Orthorhombic TaWMo2N4 from first principles

TaWMo2N4 was built from WMoP2 (Imm2; itself made from MoP by substitution) by making a 2 + 2 superlattice of W and Ta (001) planes ({10-10} on the underlying hexagonal axes), then replacing P by N.

Method
Structure relaxed by PBE in a DFT program. Relaxed separately: the machine-learned potential PET-MAD-S 1.6 and r2SCAN.

Computing times, on virtual CPUs of a shared Intel Xeon (Granite Rapids) server
Method | k-points | One run
PBE | 12×6×3 | 4.4 min on 1 CPU
r2SCAN | 12×6×3 | 1.8 min on 2 CPUs
PET-MAD-S 1.6 | n/a | under 1 s on 1 CPU
One run is the wall time to compute the 16-atom cell from scratch, at fixed geometry with those k-points, plus any analysis of its bands, orbitals and charges, which differs between methods.

The density of states is a broadened average over interpolated bands, and can be 20% or more from the value at the Fermi level itself.

Properties
Property | Method and value
Formation energy (eV/atom) | PBE gives −0.463, PET-MAD-S 1.6 gives −0.593, r2SCAN gives −0.589
Volume per atom (Å³) | PBE gives 10.41, PET-MAD-S 1.6 gives 10.27, r2SCAN gives 10.28
Bulk modulus (GPa) | PET-MAD-S 1.6 gives 280
Density of states within 0.4 eV of E_F (states/eV per atom) | PBE gives 0.47, r2SCAN gives 0.45

It has no band gap in PBE.

Stability
At 0 K, PET-MAD-S 1.6 finds no imaginary vibration in a supercell of 32 atoms.

Structure
The crystal is orthorhombic, Pmm2 (No. 25), with a = 2.898 Å, b = 5.736 Å, c = 10.024 Å. Its sites are N 2h (1/2, 0.255, 0.0820), 2h (1/2, 0.253, 0.5847), 2g (0, 0.245, 0.8333), 2g (0, 0.246, 0.3334); Mo 1a (0, 0, 0.9961), 1a (0, 0, 0.5009), 1d (1/2, 1/2, 0.7518), 1d (1/2, 1/2, 0.2471); Ta 1c (1/2, 0, 0.2496), 1b (0, 1/2, 0.5006); W 1c (1/2, 0, 0.7513), 1b (0, 1/2, 0.0024).